Computed properties of Au2Ga (P63/mmc)

This crystal was built from Ni2Ga (P63/mmc) by replacing Ni by Au.

How was it computed?
The geometry is from PBEsol (GPAW, 600 eV cutoff) under symmetry constraints. Values from the machine-learned potential MACE-MPA-0 follow a separate relaxation.

Computing times, on virtual CPUs of a shared server
Method | k-points | One run
PBEsol (GPAW) | 10×10×7 | 97 s on 2 CPUs
SCAN (VASP) | 10×10×7 | not given
MACE-MPA-0 | n/a | under 1 s on 1 CPU
One run is the wall time to compute the 6-atom cell from scratch, at fixed geometry with those k-points, plus any analysis of its bands, orbitals and charges, which differs between methods.

A machine-learned potential finds that this structure, once disturbed, distorts and gains at least 46 meV per atom. The density of states is a broadened average over interpolated bands, and can be 20% or more from the value at the Fermi level itself.

Where are the atoms?
data_Au2Ga
_symmetry_space_group_name_H-M 'P63/mmc'
_symmetry_Int_Tables_number 194
_cell_length_a 4.564
_cell_length_b 4.564
_cell_length_c 5.613
_cell_angle_alpha 90
_cell_angle_beta 90
_cell_angle_gamma 120
loop_
_atom_site_label
_atom_site_fract_x
_atom_site_fract_y
_atom_site_fract_z
Au1 0 0 0
Au2 0.6667 0.3333 0.25
Ga1 0.3333 0.6667 0.25

What does the calculation predict?
Property | PBEsol | MACE-MPA-0
Formation energy (eV/atom) | −0.126 | −0.096
Volume per atom (Å³) | 16.87 | 17.72
Density of states at E_F (states/eV per atom) | 0.30 | n/a

It has no band gap in PBEsol, and the states at the Fermi level are mainly Au d and Ga s.

What is known of its stability?
At 0 K, MACE-MPA-0 finds almost no stiffness against one strain.